Relaxed structures: BaMgAu2Zn

Films of BaMgAu2Zn with (100) faces were cut to different thicknesses. Each has the bulk's composition, and bare surfaces. The in-plane lattice was held at the bulk's, and all atoms relaxed.

BaMgAu2Zn (I-4m2), relaxed in PBEsol:
{"group": "I-4m2", "cell": {"a": 4.333, "c": 12.307}, "sites": [["Au", "4e", 0, 0, 0.3812], ["Ba", "2a", 0, 0, 0], ["Mg", "2d", 0, 0.5, 0.75], ["Zn", "2c", 0, 0.5, 0.25]]}

The (100) surface of BaMgAu2Zn (I-4m2), 4.3 Å film, relaxed in r2SCAN:
10
Lattice="12.5091 0 0 0 4.3722 0 0 0 15.1665" pbc="T T F"
Mg 2.8 0 6.089
Ba 6.602 2.186 6.354
Au 1.216 2.186 6.57
Zn 9.65 0 7.226
Au 11.005 2.186 7.222
Au 4.75 0 7.945
Zn 3.395 2.186 7.941
Au 7.471 0 8.596
Ba 0.348 0 8.812
Mg 9.054 2.186 9.078

The (100) surface of BaMgAu2Zn (I-4m2), 4.3 Å film, relaxed in PBEsol:
10
Lattice="12.3071 0 0 0 4.3333 0 0 0 15.1665" pbc="T T F"
Mg 2.774 0 6.035
Ba 6.535 2.167 6.429
Au 1.172 2.167 6.508
Zn 9.47 0 7.249
Au 10.817 2.167 7.202
Zn 3.316 2.167 7.918
Au 4.663 0 7.964
Ba 0.381 0 8.738
Au 7.326 0 8.658
Mg 8.928 2.167 9.131

The (100) surface of BaMgAu2Zn (I-4m2), 6.5 Å film, relaxed in r2SCAN:
15
Lattice="12.5091 0 0 0 4.3722 0 0 0 17.3329" pbc="T T F"
Ba 6.362 2.186 6.526
Mg 3.051 0 6.581
Zn 9.465 0 6.599
Au 10.976 2.186 6.551
Au 1.409 2.186 6.666
Au 4.801 0 8.666
Au 7.747 0 8.666
Ba 12.436 0 8.666
Zn 3.2 2.186 8.666
Mg 9.363 2.186 8.666
Zn 9.465 0 10.734
Au 1.409 2.186 10.667
Mg 3.051 0 10.751
Ba 6.362 2.186 10.807
Au 10.976 2.186 10.782

The (100) surface of BaMgAu2Zn (I-4m2), 6.5 Å film, relaxed in PBEsol:
15
Lattice="12.3071 0 0 0 4.3333 0 0 0 17.3329" pbc="T T F"
Au 10.829 2.167 6.539
Mg 2.988 0 6.589
Zn 9.343 0 6.63
Ba 6.252 2.167 6.562
Au 1.347 2.167 6.678
Au 4.741 0 8.666
Au 7.601 0 8.666
Ba 12.238 0 8.666
Zn 3.136 2.167 8.666
Mg 9.224 2.167 8.666
Mg 2.988 0 10.744
Zn 9.343 0 10.703
Au 1.347 2.167 10.655
Ba 6.252 2.167 10.77
Au 10.829 2.167 10.794

The (100) surface of BaMgAu2Zn (I-4m2), 8.7 Å film, relaxed in r2SCAN:
20
Lattice="12.5091 0 0 0 4.3722 0 0 0 19.4994" pbc="T T F"
Mg 2.93 0 6.438
Ba 6.511 2.186 6.438
Au 1.295 2.186 6.626
Zn 9.486 0 6.657
Au 10.952 2.186 6.672
Au 4.782 0 8.377
Zn 3.204 2.186 8.502
Au 7.798 0 8.683
Ba 12.432 0 8.774
Mg 9.411 2.186 8.894
Mg 3.156 0 10.605
Ba 6.178 2.186 10.726
Au 1.543 2.186 10.817
Zn 9.459 0 10.998
Au 11.036 2.186 11.122
Au 4.698 0 12.827
Zn 3.231 2.186 12.842
Au 7.549 0 12.873
Ba 0.257 0 13.061
Mg 9.184 2.186 13.061

The (100) surface of BaMgAu2Zn (I-4m2), 8.7 Å film, relaxed in PBEsol:
20
Lattice="12.3071 0 0 0 4.3333 0 0 0 19.4994" pbc="T T F"
Mg 2.887 0 6.461
Ba 6.414 2.167 6.494
Au 1.251 2.167 6.644
Au 10.778 2.167 6.645
Zn 9.338 0 6.702
Au 4.746 0 8.398
Zn 3.134 2.167 8.521
Au 7.643 0 8.718
Ba 12.228 0 8.751
Mg 9.27 2.167 8.896
Mg 3.116 0 10.604
Ba 6.074 2.167 10.749
Au 1.49 2.167 10.782
Zn 9.288 0 10.979
Au 10.9 2.167 11.101
Zn 3.184 2.167 12.798
Au 4.624 0 12.854
Au 7.404 0 12.855
Ba 0.261 0 13.006
Mg 9.041 2.167 13.038
